Computed properties of HfTiSi3Ge (Cm)

This crystal was built from HfTiSi4 (Amm2; itself made from TiSi2 by substitution) by replacing 25% of the Si by Ge in an ordered pattern.

The geometry is from r2SCAN (VASP, 500 eV cutoff) under symmetry constraints. Values from PBEsol (VASP) and the machine-learned potential PET-OMat-S follow a separate relaxation.

Computing times, on virtual CPUs of a shared Intel Xeon server
Method | k-points | One run
r2SCAN (VASP) | 6×6×4 | not given
r2SCAN (GPAW) | 6×6×4 | 3.4 min on 8 CPUs
PBEsol (VASP) | 6×6×4 | not given
revTPSS (VASP) | 6×6×4 | not given
PET-OMat-S | n/a | under 1 s on 1 CPU
One run is the wall time to compute the 12-atom cell from scratch, at fixed geometry with those k-points, plus any analysis of its bands, orbitals and charges, which differs between methods.

The density of states is a broadened average over interpolated bands, and can be 20% or more from the value at the Fermi level itself.

Monoclinic, Cm (No. 8), with a = 7.239 Å, b = 7.251 Å, c = 7.369 Å, β = 104.2°
Si 2a (0.977, 0, 0.905), 4b (0.032, 0.248, 0.127), 2a (0.622, 0, 0.488), 4b (0.372, 0.250, 0.488)
Ge 2a (0.474, 0, 0.899), 2a (0.123, 0, 0.490)
Ti 2a (0.800, 0, 0.208), 2a (0.303, 0, 0.207)
Hf 4b (0.197, 0.252, 0.786)

Property | r2SCAN | PBEsol | PET-OMat-S
Formation energy (eV/atom) | −0.504 | −0.614 | −0.505
Volume per atom (Å³) | 15.62 | 15.32 | 15.83
Bulk modulus (GPa) | n/a | n/a | 122
Density of states within 0.4 eV of E_F (states/eV per atom) | 0.28 | 0.30 | n/a

It has no band gap in r2SCAN, and the states at the Fermi level are mainly Ti d and Hf d.

At 0 K, PET-OMat-S finds no imaginary vibration in a supercell of 48 atoms.